Mg2SnGeAs3P (P1)

Mg2SnGeAs3P was derived from Mg2SnGeP4 (I-4) by replacing 75% of the P by As in an ordered pattern.

Our DFT code relaxed the cell in r2SCAN, with our DFT code's soft PAW datasets, plane waves to 500 eV, Gaussian smearing of 0.02 eV. That geometry also served for the hybrid HSE06 (VASP). A copy was also relaxed with PBEsol (our DFT code).

Computing times, on virtual CPUs of a shared AMD EPYC server
Method | k-points | One run
r2SCAN (our DFT code) | 6×6×6 | 2.8 min on 1 CPU
PBEsol (our DFT code) | 6×6×6 | 2.5 min on 1 CPU
mBJ (VASP) | 6×6×6 | not given
HSE06 (VASP) | 3×3×3 | not given
One run is the wall time to compute the 8-atom cell from scratch, at fixed geometry with those k-points, plus any analysis of its bands, orbitals and charges, which differs between methods.

The formation energy's elemental references include orthorhombic P.

Property | r2SCAN | HSE06 | PBEsol
Band gap (eV) | 1.31 | 1.62 | 0.80
Formation energy (eV/atom) | −0.390 | n/a | −0.258
Volume per atom (Å³) | 25.45 | n/a | 25.34
Mean static permittivity | 11.8 | n/a | n/a
Bulk modulus (GPa) | n/a | n/a | 56
Harmonic-mean electron mass (m_e) | 0.118 | n/a | 0.079

In r2SCAN the gap is direct; the valence edge is mainly As p.

At 0 K, r2SCAN finds no imaginary vibration at the zone centre.

{"space_group": "P1 (No. 1)", "abc_angstrom": [5.953, 5.991, 7.082], "angles": [114.9, 114.5, 90.1], "sites": [["Mg", "1a", 0.9884, 0.0023, 0.9912], ["Mg", "1a", 0.2614, 0.7588, 0.5069], ["As", "1a", 0.391, 0.3633, 0.2611], ["As", "1a", 0.1049, 0.604, 0.7393], ["As", "1a", 0.8708, 0.8936, 0.2618], ["P", "1a", 0.6331, 0.1377, 0.7384], ["Ge", "1a", 0.747, 0.2455, 0.503], ["Sn", "1a", 0.5036, 0.4947, 0.9983]]}